Cubic TiCo4Cu from first principles

The starting structure is a calculated one from the Alexandria database (agm001186094).

Structure relaxed by PBEsol in our DFT code. Relaxed separately: the machine-learned potential MACE-MPA-0 and LDA (Quantum ESPRESSO).

Computing times, on virtual CPUs of a shared AMD EPYC server
Method | k-points | One run
PBEsol (our DFT code) | 9×9×9 | 44 s on 1 CPU
LDA (Quantum ESPRESSO) | 9×9×9 | not given
r2SCAN (our DFT code) | 9×9×9 | 66 s on 1 CPU
r2SCAN-L (VASP) | 9×9×9 | not given
MACE-MPA-0 | n/a | under 1 s on 1 CPU
One run is the wall time to compute the 6-atom cell from scratch, at fixed geometry with those k-points, plus any analysis of its bands, orbitals and charges, which differs between methods.

The density of states is a broadened average over interpolated bands, and can be 20% or more from the value at the Fermi level itself. The spins were started parallel, and another order may lie lower.

The crystal is cubic (F-43m). Its primitive cell in extended XYZ format, in Å:
6
Lattice="0 3.2507 3.2507 3.2507 0 3.2507 3.2507 3.2507 0" pbc="T T T"
Ti 0 0 0
Co 4.061 2.44 4.061
Co 4.061 4.061 2.44
Co 2.44 2.44 2.44
Co 2.44 4.061 4.061
Cu 4.876 4.876 4.876

Property | PBEsol | MACE-MPA-0 | LDA
Formation energy (eV/atom) | −0.108 | −0.092 | −0.115
Spin moment per atom (μB) | 0.62 | n/a | 0.60
Volume per atom (Å³) | 11.45 | 12.10 | 11.03
Bulk modulus (GPa) | 201 | 194 | n/a
Density of states at E_F (states/eV per atom) | 1.34 | n/a | 1.39
Shear modulus (GPa) | 85 | 75 | n/a
Debye temperature from elasticity (K) | 469 | 447 | n/a
Highest phonon at Γ (cm⁻¹) | 436 | 356 | n/a

It has no band gap in PBEsol, and the states at the Fermi level are mainly Co d. With 12×12×12 k-points in place of 9×9×9, PBEsol gives a spin moment per atom of 0.67 μB. The hybrid HSE06 in our DFT code has no result, as its electronic state failed the program's own checks. The hybrid HSE06 in the program VASP has no result, as it failed a test of convergence.

At 0 K, PBEsol finds no imaginary vibration at the zone centre.